Relaxed structures: GaAl7As4Sb4

The amount of Sn in GaAl7As4Sb4 was varied, by putting it in place of one Sb atom (site 4 of 4) in cells of 32 and 16 atoms. In each cell the atoms and the lattice relaxed.

GaAl7As4Sb4 (Cm), relaxed in r2SCAN (VASP):
{"group": "Cm", "cell": {"a": 27.468, "b": 4.196, "c": 7.258, "beta": 95.02}, "sites": [["Al", "2a", 0.0039, 0.5, 0.4901], ["Al", "2a", 0.004, 0, 0.0123], ["Al", "2a", 0.1202, 0, 0.3738], ["Al", "2a", 0.1223, 0.5, 0.8755], ["Al", "2a", 0.2476, 0.5, 0.2297], ["Al", "2a", 0.3732, 0.5, 0.6237], ["Al", "2a", 0.3845, 0, 0.1284], ["As", "2a", 0.0939, 0.5, 0.5322], ["As", "2a", 0.0942, 0, 0.0319], ["As", "2a", 0.2132, 0.5, 0.9042], ["As", "2a", 0.475, 0, 0.1572], ["Ga", "2a", 0.2447, 0, 0.7648], ["Sb", "2a", 0.2168, 0, 0.4061], ["Sb", "2a", 0.3414, 0, 0.7902], ["Sb", "2a", 0.345, 0.5, 0.2717], ["Sb", "2a", 0.47, 0.5, 0.6581]]}

GaAl7As4Sb4 (Cm), relaxed in PBEsol (VASP):
{"group": "Cm", "cell": {"a": 27.428, "b": 4.192, "c": 7.248, "beta": 94.99}, "sites": [["Al", "2a", 0.1152, 0.5, 0.8714], ["Al", "2a", 0.1272, 0, 0.3764], ["Al", "2a", 0.2524, 0, 0.7707], ["Al", "2a", 0.3778, 0, 0.1246], ["Al", "2a", 0.3796, 0.5, 0.626], ["Al", "2a", 0.4959, 0.5, 0.9881], ["Al", "2a", 0.4962, 0, 0.5093], ["As", "2a", 0.0246, 0.5, 0.8429], ["As", "2a", 0.2868, 0, 0.0968], ["As", "2a", 0.4056, 0.5, 0.9681], ["As", "2a", 0.406, 0, 0.4676], ["Ga", "2a", 0.2554, 0.5, 0.2348], ["Sb", "2a", 0.0303, 0, 0.3418], ["Sb", "2a", 0.155, 0, 0.7291], ["Sb", "2a", 0.1589, 0.5, 0.209], ["Sb", "2a", 0.283, 0.5, 0.5933]]}

Sn substituting for Sb (site 4 of 4) in GaAl7As4Sb4 (Cm), 12.5% Sn, relaxed in r2SCAN (VASP):
32
Lattice="-0.6632 -4.1463 7.2654 0.6634 -4.1464 -7.2654 13.8321 -2.0736 -0.0379" pbc="T T T"
Sb 1.298 -4.147 -4.795
Al 3.924 -4.136 -4.541
As 11.611 -4.153 -3.909
Al 14.042 -8.282 -3.606
Al 14.048 -4.157 -3.601
Sb 8.109 -6.22 -2.971
Al 10.762 -6.22 -2.75
Sb 4.464 -4.156 -1.981
Al 7.1 -8.334 -1.657
Al 7.106 -4.105 -1.655
As 0.768 -6.218 -1.154
As 0.791 -2.075 -1.15
Al 3.221 -6.218 -0.93
Al 3.254 -2.074 -0.927
As 11.241 -6.219 -0.269
As 11.265 -2.075 -0.266
Al 13.705 -6.217 -0.125
As 7.875 -8.285 0.673
As 7.878 -4.155 0.673
Al 10.368 -8.302 0.873
Al 10.366 -4.138 0.873
Sb 4.281 -6.215 1.487
Sb 4.274 -2.077 1.511
Ga 6.928 -6.218 1.737
Ga 6.929 -2.076 1.686
Sb 0.602 -4.146 2.472
Al 3.237 -4.156 2.721
As 10.944 -4.141 3.354
Sn 7.487 -6.219 4.269
Al 10.089 -6.22 4.517
Sb 3.792 -4.136 5.28
Al 13.054 -6.222 7.148

Sn substituting for Sb (site 4 of 4) in GaAl7As4Sb4 (Cm), 12.5% Sn, relaxed in PBEsol (VASP):
32
Lattice="-0.6634 -4.1373 7.2589 0.6635 -4.1374 -7.2589 13.8159 -2.069 -0.0397" pbc="T T T"
Sb 1.313 -4.138 -4.792
Al 3.936 -4.125 -4.533
As 11.596 -4.144 -3.91
Al 14.029 -8.263 -3.61
Al 14.035 -4.15 -3.605
Sb 8.09 -6.206 -2.972
Al 10.742 -6.206 -2.751
Sb 4.464 -4.149 -1.971
Al 7.094 -8.321 -1.654
Al 7.101 -4.091 -1.651
As 0.754 -6.205 -1.154
As 0.782 -2.071 -1.15
Al 3.205 -6.205 -0.929
Al 3.244 -2.07 -0.928
As 11.218 -6.205 -0.272
As 11.246 -2.071 -0.269
Al 13.683 -6.203 -0.123
As 7.865 -8.265 0.678
As 7.867 -4.148 0.68
Al 10.355 -8.285 0.873
Al 10.353 -4.128 0.873
Sb 4.287 -6.201 1.474
Sb 4.279 -2.072 1.502
Ga 6.92 -6.205 1.736
Ga 6.922 -2.07 1.683
Sb 0.61 -4.137 2.468
Al 3.243 -4.148 2.72
As 10.928 -4.132 3.347
Sn 7.474 -6.206 4.261
Al 10.075 -6.207 4.511
Sb 3.791 -4.125 5.28
Al 13.036 -6.21 7.145

Sn substituting for Sb (site 4 of 4) in GaAl7As4Sb4 (Cm), 25% Sn, relaxed in r2SCAN (VASP):
16
Lattice="0 4.1349 0 -0.67 0 7.253 13.9119 2.0674 -0.0428" pbc="T T T"
As 7.932 4.135 0.656
Al 10.436 4.135 0.859
Sb 4.321 2.067 1.498
Ga 6.981 2.067 1.705
Sb 0.634 4.135 2.466
Al 3.267 4.135 2.718
As 11.03 4.135 3.334
Al 13.464 4.135 3.647
Sn 7.54 2.067 4.268
Al 10.166 2.067 4.492
Sb 3.78 4.135 5.29
Al 6.415 4.135 5.608
As 0.101 2.067 6.105
Al 2.553 2.067 6.344
As 10.658 2.067 6.978
Al 13.112 2.067 7.132

Sn substituting for Sb (site 4 of 4) in GaAl7As4Sb4 (Cm), 25% Sn, relaxed in PBEsol (VASP):
16
Lattice="0 4.1198 0 -0.6728 0 7.2466 13.908 2.0599 -0.0484" pbc="T T T"
As 7.928 4.12 0.66
Al 10.428 4.12 0.854
Sb 4.336 2.06 1.484
Ga 6.985 2.06 1.705
Sb 0.65 4.12 2.459
Al 3.279 4.12 2.723
As 11.022 4.12 3.322
Al 13.458 4.12 3.631
Sn 7.528 2.06 4.261
Al 10.153 2.06 4.481
Sb 3.783 4.12 5.294
Al 6.419 4.12 5.598
As 0.086 2.06 6.096
Al 2.536 2.06 6.341
As 10.643 2.06 6.964
Al 13.097 2.06 7.124
